Relaxed structures: PtRhB2

In PtRhB2 at 4.5 GPa, every Rh atom was replaced by Ni, Cu or Pd. Each began in the structure of PtRhB2, and the atoms and the lattice relaxed at 4.5 GPa within its symmetry.

PtRhB2 (I-4m2), at 4.5 GPa, relaxed in LDA (Quantum ESPRESSO):
{"group": "I-4m2", "cell": {"a": 3.731, "c": 7.278}, "sites": [["B", "4e", 0, 0, 0.1163], ["Pt", "2d", 0, 0.5, 0.75], ["Rh", "2c", 0, 0.5, 0.25]]}

PtRhB2 (I-4m2), at 4.5 GPa, relaxed in r2SCAN-L (VASP):
{"group": "I-4m2", "cell": {"a": 3.79, "c": 7.367}, "sites": [["B", "4e", 0, 0, 0.1148], ["Pt", "2d", 0, 0.5, 0.75], ["Rh", "2c", 0, 0.5, 0.25]]}

PtRhB2 (I-4m2), at 4.5 GPa, relaxed in r2SCAN+SOC (our DFT code):
{"group": "I-4m2", "cell": {"a": 3.763, "c": 7.375}, "sites": [["B", "4e", 0, 0, 0.1156], ["Pt", "2d", 0, 0.5, 0.75], ["Rh", "2c", 0, 0.5, 0.25]]}

PtRhB2 (I-4m2), at 4.5 GPa, relaxed in HISS+SOC (our DFT code):
{"group": "I-4m2", "cell": {"a": 3.733, "c": 7.375}, "sites": [["B", "4e", 0, 0, 0.1149], ["Pt", "2d", 0, 0.5, 0.75], ["Rh", "2c", 0, 0.5, 0.25]]}

PtRhB2 (I-4m2), at 4.5 GPa, relaxed in vdW-DF-cx (SIESTA):
{"group": "I-4m2", "cell": {"a": 3.785, "c": 7.341}, "sites": [["B", "4e", 0, 0, 0.1168], ["Pt", "2d", 0, 0.5, 0.75], ["Rh", "2c", 0, 0.5, 0.25]]}

NiPtB2 (I-4m2), at 4.5 GPa, relaxed in r2SCAN (our DFT code):
{"group": "I-4m2", "cell": {"a": 3.612, "c": 7.401}, "sites": [["B", "4e", 0, 0, 0.1133], ["Ni", "2c", 0, 0.5, 0.25], ["Pt", "2d", 0, 0.5, 0.75]]}

NiPtB2 (I-4m2), at 4.5 GPa, relaxed in PBEsol (our DFT code):
{"group": "I-4m2", "cell": {"a": 3.592, "c": 7.418}, "sites": [["B", "4e", 0, 0, 0.113], ["Ni", "2c", 0, 0.5, 0.25], ["Pt", "2d", 0, 0.5, 0.75]]}

NiPtB2 (I-4m2), at 4.5 GPa, relaxed in r2SCAN-L (VASP):
{"group": "I-4m2", "cell": {"a": 3.633, "c": 7.399}, "sites": [["B", "4e", 0, 0, 0.1129], ["Ni", "2c", 0, 0.5, 0.25], ["Pt", "2d", 0, 0.5, 0.75]]}

NiPtB2 (I-4m2), at 4.5 GPa, relaxed in HSE06 (our DFT code):
{"group": "I-4m2", "cell": {"a": 3.617, "c": 7.311}, "sites": [["B", "4e", 0, 0, 0.115], ["Ni", "2c", 0, 0.5, 0.25], ["Pt", "2d", 0, 0.5, 0.75]]}

NiPtB2 (I-4m2), at 4.5 GPa, relaxed in HISS+SOC (our DFT code):
{"group": "I-4m2", "cell": {"a": 3.608, "c": 7.256}, "sites": [["B", "4e", 0, 0, 0.116], ["Ni", "2c", 0, 0.5, 0.25], ["Pt", "2d", 0, 0.5, 0.75]]}

NiPtB2 (I-4m2), at 4.5 GPa, relaxed in vdW-DF-cx (SIESTA):
{"group": "I-4m2", "cell": {"a": 3.607, "c": 7.476}, "sites": [["B", "4e", 0, 0, 0.113], ["Ni", "2c", 0, 0.5, 0.25], ["Pt", "2d", 0, 0.5, 0.75]]}

CuPtB2 (I-4m2), at 4.5 GPa, relaxed in r2SCAN (our DFT code):
{"group": "I-4m2", "cell": {"a": 3.758, "c": 6.991}, "sites": [["B", "4e", 0, 0, 0.1181], ["Cu", "2c", 0, 0.5, 0.25], ["Pt", "2d", 0, 0.5, 0.75]]}

CuPtB2 (I-4m2), at 4.5 GPa, relaxed in PBEsol (our DFT code):
{"group": "I-4m2", "cell": {"a": 3.738, "c": 6.987}, "sites": [["B", "4e", 0, 0, 0.1181], ["Cu", "2c", 0, 0.5, 0.25], ["Pt", "2d", 0, 0.5, 0.75]]}

CuPtB2 (I-4m2), at 4.5 GPa, relaxed in r2SCAN-L (VASP):
{"group": "I-4m2", "cell": {"a": 3.783, "c": 6.975}, "sites": [["B", "4e", 0, 0, 0.1179], ["Cu", "2c", 0, 0.5, 0.25], ["Pt", "2d", 0, 0.5, 0.75]]}

CuPtB2 (I-4m2), at 4.5 GPa, relaxed in HSE06 (our DFT code):
{"group": "I-4m2", "cell": {"a": 3.781, "c": 6.875}, "sites": [["B", "4e", 0, 0, 0.12], ["Cu", "2c", 0, 0.5, 0.25], ["Pt", "2d", 0, 0.5, 0.75]]}

CuPtB2 (I-4m2), at 4.5 GPa, relaxed in HISS+SOC (our DFT code):
{"group": "I-4m2", "cell": {"a": 3.769, "c": 6.852}, "sites": [["B", "4e", 0, 0, 0.1204], ["Cu", "2c", 0, 0.5, 0.25], ["Pt", "2d", 0, 0.5, 0.75]]}

CuPtB2 (I-4m2), at 4.5 GPa, relaxed in vdW-DF-cx (SIESTA):
{"group": "I-4m2", "cell": {"a": 3.776, "c": 6.983}, "sites": [["B", "4e", 0, 0, 0.1192], ["Cu", "2c", 0, 0.5, 0.25], ["Pt", "2d", 0, 0.5, 0.75]]}

PdPtB2 (I-4m2), at 4.5 GPa, relaxed in r2SCAN (our DFT code):
{"group": "I-4m2", "cell": {"a": 3.798, "c": 7.319}, "sites": [["B", "4e", 0, 0, 0.1145], ["Pd", "2c", 0, 0.5, 0.25], ["Pt", "2d", 0, 0.5, 0.75]]}

PdPtB2 (I-4m2), at 4.5 GPa, relaxed in PBEsol (our DFT code):
{"group": "I-4m2", "cell": {"a": 3.773, "c": 7.334}, "sites": [["B", "4e", 0, 0, 0.1142], ["Pd", "2c", 0, 0.5, 0.25], ["Pt", "2d", 0, 0.5, 0.75]]}

PdPtB2 (I-4m2), at 4.5 GPa, relaxed in LDA (Quantum ESPRESSO):
{"group": "I-4m2", "cell": {"a": 3.749, "c": 7.291}, "sites": [["B", "4e", 0, 0, 0.114], ["Pd", "2c", 0, 0.5, 0.25], ["Pt", "2d", 0, 0.5, 0.75]]}

PdPtB2 (I-4m2), at 4.5 GPa, relaxed in r2SCAN-L (VASP):
{"group": "I-4m2", "cell": {"a": 3.825, "c": 7.305}, "sites": [["B", "4e", 0, 0, 0.1142], ["Pd", "2c", 0, 0.5, 0.25], ["Pt", "2d", 0, 0.5, 0.75]]}

PdPtB2 (I-4m2), at 4.5 GPa, relaxed in r2SCAN+SOC (our DFT code):
{"group": "I-4m2", "cell": {"a": 3.794, "c": 7.33}, "sites": [["B", "4e", 0, 0, 0.1144], ["Pd", "2c", 0, 0.5, 0.25], ["Pt", "2d", 0, 0.5, 0.75]]}

PdPtB2 (I-4m2), at 4.5 GPa, relaxed in HSE06 (our DFT code):
{"group": "I-4m2", "cell": {"a": 3.791, "c": 7.279}, "sites": [["B", "4e", 0, 0, 0.1155], ["Pd", "2c", 0, 0.5, 0.25], ["Pt", "2d", 0, 0.5, 0.75]]}

PdPtB2 (I-4m2), at 4.5 GPa, relaxed in HISS+SOC (our DFT code):
{"group": "I-4m2", "cell": {"a": 3.784, "c": 7.234}, "sites": [["B", "4e", 0, 0, 0.1161], ["Pd", "2c", 0, 0.5, 0.25], ["Pt", "2d", 0, 0.5, 0.75]]}

PdPtB2 (I-4m2), at 4.5 GPa, relaxed in vdW-DF-cx (SIESTA):
{"group": "I-4m2", "cell": {"a": 3.802, "c": 7.357}, "sites": [["B", "4e", 0, 0, 0.1146], ["Pd", "2c", 0, 0.5, 0.25], ["Pt", "2d", 0, 0.5, 0.75]]}
